TiAl5TaFe2 (Cm)

This crystal was derived from Ti6TaMn2 (C2/m) by replacing 83.3% of the Ti by Al in an ordered pattern, then replacing Mn by Fe.

The geometry is from r2SCAN (VASP, 500 eV cutoff) under symmetry constraints. Values from PBEsol (VASP) and the machine-learned potential PET-OMat-S follow a separate relaxation.

Computing times, on virtual CPUs of a shared Intel Xeon server
Method | k-points | One run
r2SCAN (VASP) | 12×12×4 | 43 min on 16 CPUs
PBEsol (VASP) | 12×12×4 | 4.4 min on 16 CPUs
PET-OMat-S | n/a | under 1 s on 1 CPU
One run is the wall time to compute the 9-atom cell from scratch, at fixed geometry with those k-points, plus any analysis of its bands, orbitals and charges, which differs between methods.

r2SCAN tends to overstate a metal's moments. The spins were started parallel, and another order may lie lower.

Property | Method and value
Formation energy (eV/atom) | r2SCAN gives −0.188, PBEsol gives −0.224, PET-OMat-S gives −0.218
Spin moment per atom (μB) | r2SCAN gives 0.30, PBEsol gives 0.12
Volume per atom (Å³) | r2SCAN gives 14.66, PBEsol gives 14.26, PET-OMat-S gives 14.80
Bulk modulus (GPa) | PET-OMat-S gives 111

It has no band gap in r2SCAN, and the states at the Fermi level are mainly Fe d and Ti d.

At 0 K, PET-OMat-S finds no imaginary vibration in a supercell of 36 atoms.

{"space_group": "Cm (No. 8)", "abc_angstrom": [9.767, 3.051, 9.359], "angles": [90, 108.88, 90], "sites": [["Al", "2a", 0.9792, 0, 0.6751], ["Al", "2a", 0.0246, 0, 0.3244], ["Al", "2a", 0.6745, 0, 0.8819], ["Al", "2a", 0.3205, 0, 0.1185], ["Ti", "2a", 0.6693, 0, 0.5705], ["Al", "2a", 0.3301, 0, 0.4268], ["Fe", "2a", 0.6736, 0, 0.2161], ["Fe", "2a", 0.3282, 0, 0.7817], ["Ta", "2a", 0, 0, 0.0051]]}